Relaxed structures: Au3F8

The amount of O in Au3F8 was varied, by putting it in place of one F atom (site 1 of 4) in cells of 44 and 22 atoms. In each cell the atoms and the lattice relaxed.

Au3F8 (P21/c), relaxed in r2SCAN+D3(BJ) (doubtful: two programs disagree under rVV10):
{"group": "P2_1/c", "cell": {"a": 5.166, "b": 10.697, "c": 7.694, "beta": 131.97}, "sites": [["Au", "2a", 0, 0, 0], ["Au", "4e", 0.1398, 0.1796, 0.4562], ["F", "4e", 0.05, 0.6566, 0.6978], ["F", "4e", 0.1669, 0.5968, 0.3527], ["F", "4e", 0.3411, 0.022, 0.608], ["F", "4e", 0.4157, 0.2322, 0.2477]]}

Au3F8 (P21/c), relaxed in rVV10 (doubtful: two programs disagree under rVV10):
{"group": "P2_1/c", "cell": {"a": 5.218, "b": 10.934, "c": 7.734, "beta": 132.43}, "sites": [["Au", "2a", 0, 0, 0], ["Au", "4e", 0.2251, 0.1799, 0.5427], ["F", "4e", 0.0848, 0.73, 0.7533], ["F", "4e", 0.1168, 0.0228, 0.3855], ["F", "4e", 0.3541, 0.1574, 0.2031], ["F", "4e", 0.4628, 0.5955, 0.6432]]}

Au3F8 (P21/c), relaxed in HSE06+D3(BJ):
{"group": "P2_1/c", "cell": {"a": 5.3, "b": 10.723, "c": 7.779, "beta": 131.49}, "sites": [["Au", "2a", 0, 0, 0], ["Au", "4e", 0.1501, 0.1778, 0.463], ["F", "4e", 0.0367, 0.659, 0.682], ["F", "4e", 0.139, 0.5977, 0.3399], ["F", "4e", 0.3427, 0.0214, 0.6061], ["F", "4e", 0.4146, 0.2389, 0.2499]]}

O substituting for F (site 1 of 4) in Au3F8 (P21/c), 3.12% O, relaxed in r2SCAN+D3(BJ):
44
Lattice="5.0987 0.054 -5.7027 5.2498 0.0305 5.7275 -5.2601 -10.6394 0.0108" pbc="T T T"
Au -0.143 -10.547 -5.656
F 4.278 -1.601 -4.555
F 0.701 -8.06 -4.311
F 4.097 -4.233 -3.677
F 6.504 -0.191 -3.479
Au 2.498 -5.285 -2.841
Au 6.781 -1.95 -2.671
Au 1.592 -1.872 -2.591
F -1.488 -10.353 -2.218
F 0.891 -6.336 -2.002
F 1.774 -3.617 -1.692
F 3.38 -7.731 -1.439
F 4.273 -2.485 -1.385
F -1.794 -7.753 -1.342
F 0.723 -8.965 -1.12
F 6.821 -1.092 -0.869
F 1.642 -0.962 -0.841
F -1.209 -5.096 -0.602
F 3.867 -5.087 -0.547
Au 0.903 -7.214 -0.23
Au 6.06 -7.087 -0.238
Au 5.233 -0.019 -0.031
Au -0.984 -3.398 0.257
Au 4.164 -3.391 0.289
F 1.158 -5.528 0.636
F 6.305 -5.416 0.663
F -1.641 -9.634 0.839
F 3.486 -9.464 0.908
F 4.409 -1.638 1.136
F 1.684 -2.86 1.308
F 0.848 -8.143 1.446
F 6.852 -2.811 1.483
F -1.876 -7.005 1.707
F 3.281 -6.829 1.859
F 4.108 -4.214 2.124
F 6.597 -0.167 2.244
Au -1.655 -8.748 2.605
Au 3.491 -8.62 2.693
Au 2.533 -5.184 2.914
F -1.373 -10.414 3.498
F 0.985 -6.241 3.671
O 1.841 -3.703 3.922
F 4.395 -2.42 4.326
F 0.777 -8.883 4.583

O substituting for F (site 1 of 4) in Au3F8 (P21/c), 3.12% O, relaxed in rVV10:
44
Lattice="5.1732 0.0655 -5.7162 5.2819 0.0334 5.7011 -5.3273 -10.8801 0.0388" pbc="T T T"
Au -0.141 -10.775 -5.638
F 4.319 -1.645 -4.523
F 0.714 -8.26 -4.278
F 4.18 -4.338 -3.659
F 6.591 -0.193 -3.53
Au 2.527 -5.397 -2.842
Au 6.866 -1.987 -2.71
Au 1.619 -1.911 -2.6
F -1.512 -10.576 -2.166
F 0.87 -6.459 -2.025
F 1.779 -3.682 -1.668
F 3.412 -7.869 -1.406
F 4.326 -2.508 -1.432
F -1.812 -7.906 -1.283
F 0.738 -9.149 -1.144
F 6.922 -1.1 -0.879
F 1.682 -0.962 -0.825
F -1.221 -5.203 -0.625
F 3.919 -5.184 -0.6
Au 6.105 -7.242 -0.256
Au 0.897 -7.371 -0.225
Au 5.288 -0.012 -0.05
Au -0.998 -3.475 0.265
Au 4.221 -3.457 0.266
F 1.152 -5.648 0.66
F 6.358 -5.538 0.67
F -1.706 -9.868 0.843
F 3.48 -9.682 0.885
F 4.438 -1.679 1.151
F 1.693 -2.934 1.25
F 6.914 -2.888 1.426
F 0.845 -8.334 1.477
F -1.899 -7.175 1.694
F 3.315 -6.975 1.84
F 4.186 -4.32 2.121
F 6.662 -0.171 2.179
Au -1.7 -8.942 2.631
Au 3.5 -8.804 2.698
Au 2.546 -5.299 2.901
F -1.423 -10.638 3.56
F 0.936 -6.373 3.645
O 1.824 -3.781 3.905
F 4.404 -2.453 4.283
F 0.766 -9.072 4.542

O substituting for F (site 1 of 4) in Au3F8 (P21/c), 3.12% O, relaxed in HSE06+D3(BJ):
44
Lattice="5.1906 0.0572 -5.7287 5.4774 0.0551 5.8726 -5.4506 -10.6586 -0.0688" pbc="T T T"
Au -0.231 -10.555 -5.756
F 4.376 -1.662 -4.639
F 0.626 -7.988 -4.388
F 3.22 -6.978 -3.94
F 4.082 -4.259 -3.746
F 6.652 -0.184 -3.47
Au 2.521 -5.293 -2.865
Au 1.604 -1.858 -2.656
Au 6.947 -1.923 -2.667
F -1.571 -10.356 -2.291
F 0.961 -6.339 -1.975
F 1.839 -3.607 -1.791
F -1.911 -7.807 -1.392
F 3.389 -7.823 -1.421
F 4.407 -2.569 -1.375
F 0.679 -8.944 -1.053
F 6.922 -1.073 -0.872
F 1.625 -0.972 -0.916
F -1.273 -5.124 -0.633
F 3.948 -5.098 -0.486
Au 0.913 -7.193 -0.2
Au 6.24 -7.026 -0.164
Au 5.389 -0.006 0.026
Au -1.026 -3.442 0.216
Au 4.274 -3.408 0.307
F 1.194 -5.517 0.634
F 6.501 -5.372 0.73
F -1.62 -9.633 0.873
F 3.64 -9.435 1.021
F 4.578 -1.656 1.109
F 1.801 -2.822 1.352
F 0.821 -8.067 1.479
F 7.097 -2.73 1.561
F 3.347 -6.831 1.979
F 4.168 -4.197 2.145
F 6.812 -0.138 2.357
Au -1.695 -8.783 2.644
Au 3.612 -8.612 2.79
Au 2.633 -5.155 2.976
F -1.39 -10.444 3.492
F 1.121 -6.185 3.78
O 1.979 -3.667 3.955
F 4.623 -2.488 4.432
F 0.817 -8.797 4.69

O substituting for F (site 1 of 4) in Au3F8 (P21/c), 6.25% O, relaxed in r2SCAN+D3(BJ) (doubtful: two programs disagree under rVV10):
22
Lattice="-5.1769 -0.0786 -0.0403 -0.1054 0.0206 -5.7181 -0.1586 -10.4959 0.041" pbc="T T T"
Au -1.151 -3.377 -5.443
F -4.188 -5.467 -5.086
F -1.805 -9.457 -4.834
F -0.939 -1.631 -4.584
F -3.648 -2.894 -4.415
F -4.518 -8.069 -4.326
F -2.043 -6.833 -3.901
F -1.211 -4.209 -3.609
F -3.863 -0.271 -3.535
Au -1.813 -8.615 -3.049
Au -2.77 -5.193 -2.823
Au -3.6 -2.02 -2.702
F -1.534 -10.299 -2.204
F -4.309 -6.259 -2.065
O -3.448 -3.716 -1.802
F -1.846 -7.698 -1.365
F -0.886 -2.484 -1.388
F -4.499 -8.896 -1.162
F -3.513 -1.142 -0.915
F -1.299 -5.107 -0.55
Au -4.322 -7.156 -0.268
Au -5.103 -0.101 -0.047

O substituting for F (site 1 of 4) in Au3F8 (P21/c), 6.25% O, relaxed in rVV10 (doubtful: two programs disagree under rVV10):
22
Lattice="-5.2336 -0.0965 -0.0121 -0.0755 0.0305 -5.7107 -0.1935 -10.7369 0.0597" pbc="T T T"
Au -1.137 -3.446 -5.424
F -4.231 -5.602 -5.026
F -1.852 -9.689 -4.802
F -0.956 -1.683 -4.519
F -3.68 -2.985 -4.439
F -4.567 -8.279 -4.262
F -2.051 -6.99 -3.879
F -1.176 -4.325 -3.572
F -3.883 -0.298 -3.549
Au -1.843 -8.805 -2.994
Au -2.799 -5.318 -2.797
Au -3.631 -2.08 -2.697
F -1.57 -10.523 -2.117
F -4.399 -6.404 -2.056
O -3.509 -3.801 -1.782
F -0.905 -2.518 -1.398
F -1.874 -7.847 -1.286
F -4.553 -9.097 -1.166
F -3.525 -1.166 -0.886
F -1.314 -5.215 -0.573
Au -4.398 -7.337 -0.236
Au -5.159 -0.12 -0.015

O substituting for F (site 1 of 4) in Au3F8 (P21/c), 6.25% O, relaxed in HSE06+D3(BJ):
22
Lattice="-5.3486 -0.0895 -0.0998 -0.1737 -0.0005 -5.7888 -0.1855 -10.4764 0.0016" pbc="T T T"
Au -1.253 -3.426 -5.557
F -4.389 -5.462 -5.224
F -1.863 -9.45 -4.898
F -0.972 -1.688 -4.732
F -4.782 -8.005 -4.45
F -3.755 -2.879 -4.51
F -2.221 -6.861 -3.941
F -1.373 -4.232 -3.724
F -4.042 -0.293 -3.635
Au -1.93 -8.633 -3.12
Au -2.906 -5.19 -2.907
Au -3.749 -2.021 -2.809
F -1.62 -10.305 -2.307
F -4.419 -6.222 -2.107
O -3.531 -3.704 -1.908
F -2.007 -7.762 -1.436
F -0.893 -2.572 -1.436
F -4.726 -8.839 -1.192
F -3.723 -1.15 -1.031
F -1.373 -5.123 -0.564
Au -4.486 -7.112 -0.318
Au -5.269 -0.107 -0.109
